Computed properties of Ca2BeSbBi (Cmc21)

Ca2BeSbBi was modelled from Ca2MgSbBi (Cmc21) by replacing Mg by Be.

How was it computed?
Our DFT code relaxed the cell in r2SCAN, with our DFT code's soft PAW datasets, plane waves to 500 eV, Gaussian smearing of 0.02 eV. That geometry also served for the hybrid HSE06 (our DFT code).

Computing times, on virtual CPUs of a shared AMD EPYC server
Method | k-points | One run
r2SCAN (our DFT code) | 6×4×6 | 2.1 min on 1 CPU
MS-B86bl (VASP) | 6×4×6 | not given
HSE06 (our DFT code) | 3×2×3 | 82 s on 1 CPU
DD-PBE0 (our DFT code) | 3×2×3 | 63 s on 1 CPU
One run is the wall time to compute the 10-atom cell from scratch, at fixed geometry with those k-points, plus any analysis of its bands, orbitals and charges, which differs between methods. One run of DD-PBE0 (our DFT code) leaves out the run for its permittivity.

Spin-orbit coupling is left out of the properties listed below, though the crystal holds Bi and Sb. For the thermal conductivity, force constants were fitted to randomly displaced supercells, with k-meshes of their own, for the phonons' Boltzmann equation with three-phonon, four-phonon and isotope scattering. The crystal is perfect, ordered and at its 0 K volume, and conduction and scattering by electrons are left out. With r2SCAN or PBEsol, half of about 90 measured crystals came within a fifth and nine in ten within a factor of 2, not counting the softest and most anharmonic, for which no value is given. Heat that tunnels between modes is added, by Wigner's formula. A random alloy can conduct several times less than an ordered one, and tens of times less if its masses differ widely. A learned potential lacks long-range dipole forces, and is typically 10 to 25% from DFT.

Where are the atoms?
data_Ca2BeSbBi
_symmetry_space_group_name_H-M 'Cmc21'
_symmetry_Int_Tables_number 36
_cell_length_a 4.485
_cell_length_b 16.893
_cell_length_c 7.228
_cell_angle_alpha 90
_cell_angle_beta 90
_cell_angle_gamma 90
loop_
_atom_site_label
_atom_site_fract_x
_atom_site_fract_y
_atom_site_fract_z
Be1 0 0.5836 0.334
Ca1 0 0.0189 0.9803
Ca2 0 0.2031 0.7003
Sb1 0 0.4346 0.1961
Bi1 0 0.1629 0.2488

What is known of its stability?
At 0 K, r2SCAN finds no imaginary vibration at the zone centre.

What does the calculation predict?
Property | r2SCAN | HSE06
Band gap (eV) | 0.59 | 0.78
Formation energy (eV/atom) | −0.749 | n/a
Volume per atom (Å³) | 27.38 | n/a
Mean lattice thermal conductivity at 300 K (W/(m K)) | 1.83 | n/a

In r2SCAN the gap is indirect; the valence edge is mainly Bi p and Sb p. PBEsol in our DFT code disagrees on the band gap, giving 0.16 eV. The machine-learned potential PET-OMAD-S+D3(BJ) disagrees on the volume per atom, giving 24.86 Å³. r2SCAN+D4 in our DFT code has no result, as its dispersion term jumps near this geometry.